Trigonal Mn2PCl from first principles

This crystal was derived from Mn2PI (P3m1; itself made from ZnTe by substitution) by replacing I by Cl.

Our DFT code relaxed the cell in rVV10, with our DFT code's soft PAW datasets, plane waves to 420 eV, Gaussian smearing of 0.1 eV. That geometry also served for r2SCAN (VASP) and the hybrid HSE03 (our DFT code).

Computing times, on virtual CPUs of a shared Intel Xeon (Granite Rapids) server
Method | k-points | One run
rVV10 (our DFT code) | 11×11×6 | 2.6 min on 1 CPU
r2SCAN (VASP) | 11×11×6 | not given
HSE03 (our DFT code) | 6×6×3 | 3 min on 1 CPU
One run is the wall time to compute the 4-atom cell from scratch, at fixed geometry with those k-points, plus any analysis of its bands, orbitals and charges, which differs between methods.

A machine-learned potential finds that this structure, once disturbed, distorts and gains at least 51 meV per atom. The density of states is a broadened average over interpolated bands, and can be 20% or more from the value at the Fermi level itself. The formation energy's elemental references include antiferromagnetic fcc Mn and orthorhombic P. The Fermi velocity is from interpolated bands, which at times puts it 10 to 20% too low. Bulk Mn2PCl was computed with one antiparallel order, which can lower its symmetry. At its relaxed geometry under rVV10, the parallel order ends about 185 meV per magnetic atom higher, and no other order was tried. The geometry comes from the rVV10 functional, which tends to make lattice constants too large, by up to about 3%.

The crystal is trigonal, P3m1 (No. 156), with a = 3.898 Å, c = 6.373 Å. Its sites are P 1b (1/3, 2/3, 0.433); Mn 1b (1/3, 2/3, 0.074), 1c (2/3, 1/3, 0.339); Cl 1c (2/3, 1/3, 0.904).

Formation energy (eV/atom): rVV10 gives −0.244
Spin moment per atom (μB): rVV10 gives 0.07, r2SCAN gives 0.02, HSE03 gives 0.00
Volume per atom (Å³): rVV10 gives 20.96
Density of states at E_F (states/eV per atom): rVV10 gives 0.39, r2SCAN gives 0.20
Mean Fermi velocity (10⁵ m/s): rVV10 gives 2.1, r2SCAN gives 1.7

It has no band gap in rVV10, and the states at the Fermi level are mainly Mn d.